Orthorhombic Na3Ag2F5 from first principles

The starting structure is that of NaF (Fm-3m), with 2/5 of the Na replaced by Ag in one ordered arrangement.

The geometry is from PBE (VASP, 520 eV cutoff) under symmetry constraints. Single-point runs followed with the hybrid HSE06@PBE (GPAW). Values from the machine-learned potential SevenNet-0 follow a separate relaxation.

Computing times, on virtual CPUs of a shared server
Method | k-points | One run
PBE (VASP) | 7×7×7 | not given
HSE06@PBE (GPAW) | 4×4×4 | 19 min on 6 CPUs
SevenNet-0 | n/a | under 1 s on 1 CPU
One run is the wall time to compute the 10-atom cell from scratch, at fixed geometry with those k-points, plus any analysis of its bands, orbitals and charges, which differs between methods.

The crystal is orthorhombic, Immm (No. 71), with a = 3.378 Å, b = 4.851 Å, c = 17.433 Å. Its sites are F 4j (0, 1/2, 0.0986), 4j (1/2, 0, 0.2113), 2b (1/2, 0, 0); Na 4i (0, 0, 0.3018), 2c (0, 0, 1/2); Ag 4i (0, 0, 0.1046). Na has 6 F at 2.31 to 2.44 Å; Ag has 6 F at 2.43 to 2.51 Å.

Property | PBE | HSE06@PBE | SevenNet-0
Band gap (eV) | 0.99 | 2.84 | n/a
Formation energy (eV/atom) | −2.004 | n/a | −2.002
Volume per atom (Å³) | 14.28 | n/a | 14.36
Bulk modulus (GPa) | 49 | n/a | 43
Harmonic-mean electron mass (m_e) | 0.499 | n/a | n/a
Harmonic-mean hole mass (m_e) | 1.94 | n/a | n/a
Shear modulus (GPa) | 17 | n/a | 15
Highest TO phonon at Γ (cm⁻¹) | 325 | n/a | 266

In PBE the gap is indirect; the valence edge is mainly Ag d and F p.

At 0 K, PBE finds no imaginary vibration at the zone centre.